TaReS4 (P2/m)

This crystal was built from TaPtS4 (P2/m; itself made from PtSe2 by substitution) by replacing Pt by Re.

Method
Our DFT code relaxed the cell in r2SCAN+D3(BJ), with our DFT code's soft PAW datasets, plane waves to 500 eV, Gaussian smearing of 0.1 eV. A copy was also relaxed with the hybrid HSE06+D3(BJ) (our DFT code), rVV10 (VASP) and BEEF-vdW (VASP).

Computing times, on virtual CPUs of a shared Intel Xeon server
Method | k-points | One run
r2SCAN+D3(BJ) (our DFT code) | 7×10×6 | 2.6 min on 2 CPUs
r2SCAN+D3(BJ) (VASP) | 7×10×6 | not given
rVV10 (VASP) | 7×10×6 | not given
BEEF-vdW (VASP) | 7×10×6 | not given
r2SCAN (our DFT code) | 7×10×6 | 2.5 min on 1 CPU
HSE06+D3(BJ) (our DFT code) | 6×8×5 | 2.2 min on 16 CPUs
One run is the wall time to compute the 6-atom cell from scratch, at fixed geometry with those k-points, plus any analysis of its bands, orbitals and charges, which differs between methods.

A machine-learned potential finds that this structure, once disturbed, distorts and gains at least 98 meV per atom. The formation energy's elemental references include the S8 molecule. HSE06+D3(BJ) (our DFT code): In tests on layered crystals, this functional made a layer's own lattice about 1% too small, and put the layers about 3% too close. HSE06+D3(BJ) tends to make a metal's bands too wide and its moments too large, so a GGA is often nearer to measurement. BEEF-vdW is a GGA with nonlocal correlation for dispersion forces, fitted with surface chemistry in mind. The density of states is a broadened average over interpolated bands, and can be 20% or more from the value at the Fermi level itself.

Properties
Property | r2SCAN+D3(BJ) | HSE06+D3(BJ) | rVV10 | BEEF-vdW
Formation energy (eV/atom) | −0.862 | −0.850 | −0.759 | −0.685
Volume per atom (Å³) | 18.26 | 16.91 | 18.94 | 19.97
Density of states at E_F (states/eV per atom) | 0.37 | 0.27 | 0.44 | 0.43

It has no band gap in r2SCAN+D3(BJ), and the states at the Fermi level are mainly Re d and S p. It has none in HSE06+D3(BJ) either.

Structure
The crystal is monoclinic (P2/m). Its primitive cell in POSCAR format:
TaReS4
1.0
5.9206 0 0.0016
0 3.2686 0
0.0072 0 5.6627
S Ta Re
4 1 1
Direct
0.2552 0.5 0.8394
0.7404 0 0.6707
0.2596 0 0.3293
0.7448 0.5 0.1606
0 0.5 0.5
0 0 0